Magnetic moments of V2Cu5O6 (P1)

The starting structure is that of Ag5Pb2O6 (P-31m), with Pb replaced by V, and Ag replaced by Cu.

Method
VASP relaxed the atoms and the lattice in PBE+U, with PBE PAW potentials (O, V_pv, Cu), a 520 eV cutoff, Gaussian smearing of 0.05 eV, U = 3.25 eV on V d and 5×5×4 k-points along the computed cell's own vectors. r2SCAN was run once at that geometry, with no U, from the same starting spins. The spins are collinear and spin–orbit coupling is left out, so no moment has an orbital part. An atom's moment is the part within a sphere round it, so the atoms' moments needn't add up to the cell's. In a test, such moments on V to Ni lay typically 0.2 to 0.4 μB from measured ordered moments. In a test, a search of spin orders like the one below ended with antiparallel spins for three in four known antiferromagnets, and with parallel ones for seven in eight ferromagnets.

Computing times, on virtual CPUs of a shared Intel Xeon server
Method | k-points | Work | Runs | Total CPU time
PBE+U (VASP) | 5×5×4 | 1 cell of 13 atoms, relaxed | 17 | 5.4 h
r2SCAN (VASP) | 5×5×4 | 1 cell of 13 atoms, fixed geometry | 1 | 41 min
A total includes any relaxation, mostly from another method's geometry, and further runs for band edges, spin states, other properties or references, whose cells and meshes can differ.

The relaxed crystal lies within 0.1 Å of the higher symmetry P-31m. In a test of crystals so near a higher symmetry, about one in twenty had stopped over 1 meV per atom short of its minimum. The PBE+U formation energy is against the pure elements, each relaxed by the same method but with no U on V. It includes the fitted corrections of Wang et al. (2021) that the Materials Project uses: −0.687 eV for each O and −1.700 eV for each V. In a test on known compounds, such values lay typically 0.05 eV per atom from measured enthalpies, and over 0.18 in one case of ten. It doesn't show whether the crystal is stable against other compounds.

Structure
The crystal is triclinic (P1). Its 13-atom cell in fractional coordinates:
a, b, c = 5.329, 5.341, 5.792 Å; α, β, γ = 89.95°, 89.56°, 119.7°
O 0.628 0.621 0.3039
O 0.377 0.3683 0.6903
O 0.9942 0.6204 0.6906
O 0.6331 0.0072 0.6896
O 0.9894 0.3646 0.3057
O 0.3768 0.0044 0.3056
V 0.6655 0.3313 0.4978
V 0.3323 0.6674 0.4976
Cu 0.0007 0.9983 0.2189
Cu 0.9979 0.4971 0.9988
Cu 0.4997 0.9994 0.9968
Cu 0.9987 0.9967 0.7766
Cu 0.4993 0.4971 0.9973

Spin moments in μB, in the same order of atoms:
PBE+U: −0.03 −0.03 −0.03 −0.03 −0.03 −0.04 1.24 1.88 −0.04 0.00 0.00 −0.04 0.00
r2SCAN: −0.04 −0.04 −0.04 −0.04 −0.04 −0.04 1.40 1.70 −0.06 0.00 0.00 −0.06 −0.01

Results
Property | Method and value
Net spin moment of the 13-atom cell | PBE+U gives 3.00 μB, r2SCAN gives 3.00 μB
Formation energy | PBE+U gives −1.395 eV/atom
Volume | PBE+U gives 11.01 Å³ per atom

In PBE+U the state given has parallel spins, and a gap at the computed k-points. Its spins started with sizes of 3 μB on V and 1 μB on Cu. The crystal was first relaxed from a start with parallel spins, and two other patterns of signs were then tried at that geometry. The first state was taken further. The nearest other had antiparallel spins that cancel, and lay 3 meV per atom of V above it. So small a difference leaves the true order open. While the symmetry was kept, the lowest of these states had partly filled d levels and no gap. So it was relaxed again with no symmetry, which lets the d orbitals fill otherwise. That lowered it by 25 meV per atom, and gave the structure and values here. The orders weren't compared again. Any distortions of under 0.02 Å were then averaged out. The crystal started in the space group P-31m and ended in P1. That change may belong to this one state at 0 K, and need not be seen in a sample.